Monoclinic InV4AlO8 from first principles

The starting structure is that of V2AlO4 (C2), with the Al on one of its sites replaced by In.

Method
VASP relaxed the atoms and the lattice in PBE+U, with PBE PAW potentials (O, Al, V_pv, In_d), a 520 eV cutoff, Gaussian smearing of 0.05 eV, U = 3.25 eV on V d and 4×4×2 k-points along the computed cell's own vectors. r2SCAN was run once at that geometry, with no U, from the same starting spins. The spins are collinear and spin–orbit coupling is left out, so no moment has an orbital part. An atom's moment is the part within a sphere round it, so the atoms' moments needn't add up to the cell's. In a test, such moments on V to Ni lay typically 0.2 to 0.4 μB from measured ordered moments. In a test, a search of spin orders like the one below ended with antiparallel spins for three in four known antiferromagnets, and with parallel ones for seven in eight ferromagnets.

Computing times, on virtual CPUs of a shared server
Method | k-points | Work | Runs | Total CPU time
PBE+U (VASP) | 4×4×2 | 1 cell of 28 atoms, relaxed | 22 | 22 h
r2SCAN (VASP) | 4×4×2 | 1 cell of 28 atoms, fixed geometry | 1 | 98 min
A total includes any relaxation, mostly from another method's geometry, and further runs for band edges, spin states, other properties or references, whose cells and meshes can differ.

The PBE+U formation energy is against the pure elements, each relaxed by the same method but with no U on V. It includes the fitted corrections of Wang et al. (2021) that the Materials Project uses: −0.687 eV for each O and −1.700 eV for each V. In a test on known compounds, such values lay typically 0.05 eV per atom from measured enthalpies, and over 0.18 in one case of ten. It doesn't show whether the crystal is stable against other compounds.

Structure
The crystal is monoclinic (C2/m). Its 28-atom cell in JSON:
{"lattice_angstrom": [[5.2947, -3.0177, -0.0599], [5.2947, 3.0177, -0.0599], [-3.6508, 0.0, 10.0362]], "species": ["O", "O", "O", "O", "O", "O", "O", "O", "O", "O", "O", "O", "O", "O", "O", "O", "Al", "Al", "V", "V", "V", "V", "V", "V", "V", "V", "In", "In"], "fractional": [[0.3589, 0.8589, 0.3712], [0.8764, 0.3764, 0.8764], [0.1411, 0.6411, 0.6288], [0.6236, 0.1236, 0.1236], [0.5909, 0.643, 0.6315], [0.1313, 0.1158, 0.1202], [0.6376, 0.1376, 0.6536], [0.1182, 0.6182, 0.1147], [0.357, 0.4091, 0.3685], [0.8842, 0.8687, 0.8798], [0.8624, 0.3624, 0.3464], [0.3818, 0.8818, 0.8853], [0.9091, 0.857, 0.3685], [0.3687, 0.3842, 0.8798], [0.143, 0.0909, 0.6315], [0.6158, 0.6313, 0.1202], [0.4398, 0.9398, 0.0647], [0.0602, 0.5602, 0.9353], [0.994, 0.4941, 0.2352], [0.5059, 0.006, 0.7648], [0.4929, 0.5173, 0.7632], [0.4827, 0.5071, 0.2368], [0.75, 0.25, 0.0], [0.0071, 0.9828, 0.2368], [0.0172, 0.9929, 0.7632], [0.25, 0.75, 0.5], [0.9312, 0.4313, 0.555], [0.5687, 0.0688, 0.445]]}

Spin moments in μB, in the same order of atoms:
PBE+U: 0.03 0.01 0.03 0.01 −0.01 −0.01 0.01 0.02 −0.01 −0.01 0.01 0.02 −0.01 −0.01 −0.01 −0.01 0.00 0.00 2.41 2.41 −2.27 −2.27 2.30 −2.24 −2.24 1.87 0.00 0.00
r2SCAN: 0.03 0.00 0.03 0.00 −0.01 −0.01 0.01 0.01 −0.01 −0.01 0.01 0.01 −0.01 −0.01 −0.01 −0.01 0.00 0.00 2.26 2.26 −2.17 −2.17 2.23 −2.16 −2.16 1.90 0.00 0.00

Results
Net spin moment of the 28-atom cell: PBE+U gives 0.00 μB, r2SCAN gives 0.00 μB
Formation energy: PBE+U gives −2.494 eV/atom
Volume: PBE+U gives 11.41 Å³ per atom

In PBE+U the state given has antiparallel spins that cancel, and a gap at the computed k-points. Its spins started with sizes of 3 μB on V. The crystal was first relaxed from a start with parallel spins, and two other patterns of signs were then tried at that geometry. The lower lay 62 meV per atom of V below the first state, so it was relaxed in its turn and is the one given. The first had parallel spins, with a net moment of 19.13 μB for this cell. An order that wasn't tried may lie lower. The relaxation kept the symmetry of the atoms and their starting spins. Any distortions of under 0.02 Å were then averaged out. The crystal started in the space group C2 and ended in C2/m. That change may belong to this one state at 0 K, and need not be seen in a sample.